Relaxed structures: Cs2AgTaS4

A uniaxial stress strained Cs2AgTaS4 along [100]. Positive strain is tensile. The atoms and the rest of the lattice relaxed, so that the only stress is the imposed one.

Cs2AgTaS4 (Fddd), -1.5% uniaxial strain along [100], relaxed in PBEsol (VASP):
{"group": "Fddd", "origin": 2, "cell": {"a": 5.789, "b": 14.162, "c": 24.457}, "sites": [["Ag", "8a", 0.125, 0.125, 0.125], ["Cs", "16g", 0.125, 0.125, 0.446], ["S", "32h", 0.0945, 0.2791, 0.9295], ["Ta", "8b", 0.125, 0.125, 0.625]]}

Cs2AgTaS4 (Fddd), +1.5% uniaxial strain along [100], relaxed in PBEsol (VASP):
{"group": "Fddd", "origin": 2, "cell": {"a": 5.966, "b": 13.989, "c": 24.371}, "sites": [["Ag", "8a", 0.125, 0.125, 0.125], ["Cs", "16g", 0.125, 0.125, 0.4457], ["S", "32h", 0.0927, 0.279, 0.9292], ["Ta", "8b", 0.125, 0.125, 0.625]]}

Cs2AgTaS4 (Fddd), +3% uniaxial strain along [100], relaxed in PBEsol (VASP):
{"group": "Fddd", "origin": 2, "cell": {"a": 6.054, "b": 13.912, "c": 24.331}, "sites": [["Ag", "8a", 0.125, 0.125, 0.125], ["Cs", "16g", 0.125, 0.125, 0.4456], ["S", "32h", 0.0917, 0.279, 0.9291], ["Ta", "8b", 0.125, 0.125, 0.625]]}

Cs2AgTaS4 (Fddd), +3% uniaxial strain along [100], other dimensions held, relaxed in PBEsol (VASP):
{"group": "Fddd", "origin": 2, "cell": {"a": 6.054, "b": 14.07, "c": 24.414}, "sites": [["Ag", "8a", 0.125, 0.125, 0.125], ["Cs", "16g", 0.125, 0.125, 0.4456], ["S", "32h", 0.0915, 0.2799, 0.9289], ["Ta", "8b", 0.125, 0.125, 0.625]]}
